Relaxed structures: Zr2VCoH6

Films of Zr2VCoH6 with (010) faces were cut to different thicknesses. Each has the bulk's composition, and bare surfaces. Indices refer to the conventional cell of the ordered crystal (Amm2). The in-plane lattice was held at the bulk's, and all atoms relaxed.

The (010) surface of Zr2VCoH6 (Amm2), 3.6 Å film, spin-polarized, relaxed in PBE:
20
Lattice="10.5818 0 0 0 4.43 0 0 0 14.7897" pbc="T T F"
H 9.89 0 6.249
H 7.269 1.101 6.193
H 7.269 3.329 6.193
H 3.452 1.197 6.401
H 3.452 3.233 6.401
H 0.711 2.215 6.495
V 5.869 2.215 6.525
Zr 9.045 2.215 6.593
Co 4.39 0 6.937
Zr 1.561 0 6.953
Zr 6.852 0 7.836
Co 9.681 0 7.853
Zr 3.754 2.215 8.197
V 0.578 2.215 8.265
H 6.002 2.215 8.294
H 8.743 1.197 8.389
H 8.743 3.233 8.389
H 4.599 0 8.54
H 1.978 1.101 8.597
H 1.978 3.329 8.597

The (010) surface of Zr2VCoH6 (Amm2), 7.2 Å film, spin-polarized, relaxed in PBE:
40
Lattice="10.5818 0 0 0 4.43 0 0 0 18.3691" pbc="T T F"
H 3.498 1.173 6.294
H 3.498 3.257 6.294
H 7.301 1.14 6.446
H 0.68 2.215 6.381
H 7.301 3.29 6.446
H 9.828 0 6.506
V 5.823 2.215 6.458
Zr 1.531 0 6.722
Zr 9.112 2.215 6.728
Co 4.454 0 6.786
Zr 6.684 0 8.191
Co 9.774 0 8.172
V 0.831 2.215 8.227
H 8.601 1.101 8.311
Zr 3.733 2.215 8.26
H 5.958 2.215 8.258
H 8.601 3.329 8.311
H 2.063 0.989 8.352
H 2.063 3.441 8.352
H 4.486 0 8.476
H 9.776 0 9.893
H 7.354 0.989 10.017
H 7.354 3.441 10.017
H 3.31 1.101 10.058
H 0.667 2.215 10.112
V 6.122 2.215 10.142
Zr 9.024 2.215 10.109
H 3.31 3.329 10.058
Zr 1.393 0 10.178
Co 4.483 0 10.197
Zr 6.822 0 11.647
Co 9.745 0 11.583
Zr 3.821 2.215 11.641
H 4.537 0 11.864
H 2.01 1.14 11.923
V 0.533 2.215 11.912
H 2.01 3.29 11.923
H 5.971 2.215 11.988
H 8.789 1.173 12.075
H 8.789 3.257 12.075
